Relaxed structures: ZrO2

Biaxial strain was applied to ZrO2 in the (001) plane. Positive strain is tensile. The atoms and the rest of the lattice relaxed, so that the only stress is the imposed one.

ZrO2 (Pca21), -2% biaxial strain in the (001) plane, relaxed in PBEsol (VASP):
{"group": "Pca2_1", "cell": {"a": 5.153, "b": 4.953, "c": 5.145}, "sites": [["O", "4a", 0.1296, 0.9253, 0.1116], ["O", "4a", 0.2376, 0.4563, 0.4984], ["Zr", "4a", 0.0324, 0.7308, 0.746]]}

ZrO2 (Pca21), -3% biaxial strain in the (001) plane, relaxed in PBEsol (VASP):
{"group": "Pca2_1", "cell": {"a": 5.101, "b": 4.903, "c": 5.185}, "sites": [["O", "4a", 0.1272, 0.9227, 0.1133], ["O", "4a", 0.2397, 0.4537, 0.4973], ["Zr", "4a", 0.0329, 0.7298, 0.7454]]}

ZrO2 (Pca21), -3% biaxial strain in the (001) plane, other dimensions held, relaxed in PBEsol (VASP):
{"group": "Pca2_1", "cell": {"a": 5.101, "b": 4.903, "c": 5.074}, "sites": [["O", "4a", 0.1218, 0.9171, 0.1197], ["O", "4a", 0.2419, 0.4523, 0.4938], ["Zr", "4a", 0.033, 0.7296, 0.7424]]}
